Computed properties of In3Ga3P3SbAs2 (Cm)

This crystal was derived from InGaPAs (Cm; itself made from GaP by substitution) by replacing 33.3% of the As by Sb in an ordered pattern.

We optimised the atoms and lattice with plane-wave PBEsol in VASP, keeping the symmetry. For comparison we relaxed it with the machine-learned potential PET-OMAD-S.

Computing times, on virtual CPUs of a shared server
Method | k-points | One run
PBEsol (VASP) | 7×5×3 | not given
r2SCAN+D3(BJ) (GPAW) | 7×5×3 | 10 min on 8 CPUs
PET-OMAD-S | n/a | under 1 s on 1 CPU
One run is the wall time to compute the 12-atom cell from scratch, at fixed geometry with those k-points, plus any analysis of its bands, orbitals and charges, which differs between methods.

The formation energy's elemental references include orthorhombic P.

The crystal is monoclinic (Cm). Its primitive cell in fractional coordinates:
a, b, c = 4.101, 6.821, 10.901 Å; α, β, γ = 89.98°, 100.84°, 90°
P 0.1123 0.6131 0.2247
P 0.2243 0.1443 0.4486
P 0.4444 0.6095 0.8889
Ga 0.5558 0.5277 0.1116
Ga 0.2197 0.493 0.4395
Ga 0.8911 0.5027 0.7822
Sb 0.555 0.145 0.11
As 0.777 0.6123 0.5539
As 0.8865 0.1415 0.7731
In 0.1201 0.983 0.2402
In 0.775 0.0022 0.5499
In 0.4388 0.9818 0.8776

Formation energy (eV/atom): PBEsol gives −0.168, PET-OMAD-S gives −0.182
Volume per atom (Å³): PBEsol gives 24.96, PET-OMAD-S gives 24.92
Bulk modulus (GPa): PET-OMAD-S gives 59

It has no band gap in PBEsol. The tight-binding model GFN1-xTB has no result, as it failed a test of convergence.

At 0 K, PET-OMAD-S finds no imaginary vibration in a supercell of 48 atoms. Its PBEsol energy of mixing from InGaPAs and InGaPSb in the P1 structure is +19 meV/atom.